Computed properties of CaSnS2 (Fd-3m)

This crystal was modelled from CaSnS2 (P21/m) by relaxing it anew from a structure of space group P4/mmm, then rearranging the Ca and Sn atoms into a pattern of space group Fd-3m.

Method
VASP relaxed the cell in r2SCAN, with PBE PAW potentials (S, Ca_sv, Sn_d), a 450 eV cutoff, Gaussian smearing of 0.02 eV. That geometry also served for the hybrid HSE06 (VASP).

Computing times, on virtual CPUs of a shared Intel Xeon server
Method | k-points | One run
r2SCAN (VASP) | 5×5×5 | not given
r2SCAN (GPAW) | 5×5×5 | 29 min on 8 CPUs
mBEEF (VASP) | 5×5×5 | not given
mBJ (VASP) | 5×5×5 | not given
r2SCANh (VASP) | 3×3×3 | not given
HSE06 (VASP) | 3×3×3 | not given
One run is the wall time to compute the 16-atom cell from scratch, at fixed geometry with those k-points, plus any analysis of its bands, orbitals and charges, which differs between methods.

The formation energy's elemental references include the S8 molecule.

Properties
Property | Method and value
Band gap (eV) | r2SCAN gives 1.98, HSE06 gives 2.31
Formation energy (eV/atom) | r2SCAN gives −1.382
Volume per atom (Å³) | r2SCAN gives 24.32
Harmonic-mean electron mass (m_e) | r2SCAN gives 0.356

In r2SCAN the gap is direct in this ordered cell; the valence edge is mainly S p and Sn s; the conduction edge is mainly Sn p and S s.

Stability
At 0 K, the machine-learned potential PET-OMat-S+D3(BJ) finds no imaginary vibration at the zone centre. In r2SCAN another ordering, of space group P4/mmm, lies 45 meV/atom lower.

Structure
The crystal is cubic (Fd-3m). Its primitive cell in extended XYZ format, in Å:
16
Lattice="4.0974 4.0974 5.7946 -4.0974 4.0974 -5.7946 -4.0974 -4.0974 5.7946" pbc="T T T"
S -4.043 4.097 -2.936
S -4.152 0 2.858
S -0.055 0 8.731
S 0.055 4.097 2.936
S -6.146 1.994 0.039
S -2.049 1.994 -0.039
S 2.049 2.104 5.756
S -2.049 2.104 5.833
Ca 0 0 0
Ca -4.097 0 0
Ca 2.049 2.049 2.897
Ca -2.049 2.049 -2.897
Sn 0 0 5.795
Sn 0 4.097 0
Sn -2.049 2.049 2.897
Sn -2.049 -2.049 2.897